Relaxed structures: Rb2SnBr6

Biaxial strain was applied to Rb2SnBr6 in the (001) plane. Positive strain is tensile. Indices refer to the conventional cell of the ordered crystal (Fm-3m). The atoms and the rest of the lattice relaxed, so that the only stress is the imposed one.

Rb2SnBr6 (Fm-3m), +0.75% biaxial strain in the (001) plane, relaxed in r2SCAN (VASP):
{"group": "I4/mmm", "cell": {"a": 7.66, "c": 10.669}, "sites": [["Br", "4e", 0, 0, 0.2454], ["Br", "8h", 0.2424, 0.2424, 0], ["Rb", "4d", 0, 0.5, 0.25], ["Sn", "2a", 0, 0, 0]]}

Rb2SnBr6 (Fm-3m), +0.75% biaxial strain in the (001) plane, relaxed in PBEsol (VASP):
{"group": "I4/mmm", "cell": {"a": 7.571, "c": 10.544}, "sites": [["Br", "4e", 0, 0, 0.2479], ["Br", "8h", 0.2447, 0.2447, 0], ["Rb", "4d", 0, 0.5, 0.25], ["Sn", "2a", 0, 0, 0]]}

Rb2SnBr6 (Fm-3m), +1.5% biaxial strain in the (001) plane, relaxed in r2SCAN (VASP):
{"group": "I4/mmm", "cell": {"a": 7.717, "c": 10.583}, "sites": [["Br", "4e", 0, 0, 0.2471], ["Br", "8h", 0.2409, 0.2409, 0], ["Rb", "4d", 0, 0.5, 0.25], ["Sn", "2a", 0, 0, 0]]}

Rb2SnBr6 (Fm-3m), +1.5% biaxial strain in the (001) plane, relaxed in PBEsol (VASP):
{"group": "I4/mmm", "cell": {"a": 7.627, "c": 10.454}, "sites": [["Br", "4e", 0, 0, 0.2497], ["Br", "8h", 0.2432, 0.2432, 0], ["Rb", "4d", 0, 0.5, 0.25], ["Sn", "2a", 0, 0, 0]]}

Rb2SnBr6 (Fm-3m), +2.25% biaxial strain in the (001) plane, relaxed in r2SCAN (VASP):
{"group": "I4/mmm", "cell": {"a": 7.774, "c": 10.495}, "sites": [["Br", "4e", 0, 0, 0.2489], ["Br", "8h", 0.2394, 0.2394, 0], ["Rb", "4d", 0, 0.5, 0.25], ["Sn", "2a", 0, 0, 0]]}

Rb2SnBr6 (Fm-3m), +2.25% biaxial strain in the (001) plane, relaxed in PBEsol (VASP):
{"group": "I4/mmm", "cell": {"a": 7.683, "c": 10.364}, "sites": [["Br", "4e", 0, 0, 0.2516], ["Br", "8h", 0.2417, 0.2417, 0], ["Rb", "4d", 0, 0.5, 0.25], ["Sn", "2a", 0, 0, 0]]}

Rb2SnBr6 (Fm-3m), +2.25% biaxial strain in the (001) plane, other dimensions held, relaxed in r2SCAN (VASP):
{"group": "I4/mmm", "cell": {"a": 7.774, "c": 10.753}, "sites": [["Br", "4e", 0, 0, 0.2438], ["Br", "8h", 0.2394, 0.2394, 0], ["Rb", "4d", 0, 0.5, 0.25], ["Sn", "2a", 0, 0, 0]]}

Rb2SnBr6 (Fm-3m), +2.25% biaxial strain in the (001) plane, other dimensions held, relaxed in PBEsol (VASP):
{"group": "I4/mmm", "cell": {"a": 7.683, "c": 10.627}, "sites": [["Br", "4e", 0, 0, 0.2463], ["Br", "8h", 0.2417, 0.2417, 0], ["Rb", "4d", 0, 0.5, 0.25], ["Sn", "2a", 0, 0, 0]]}
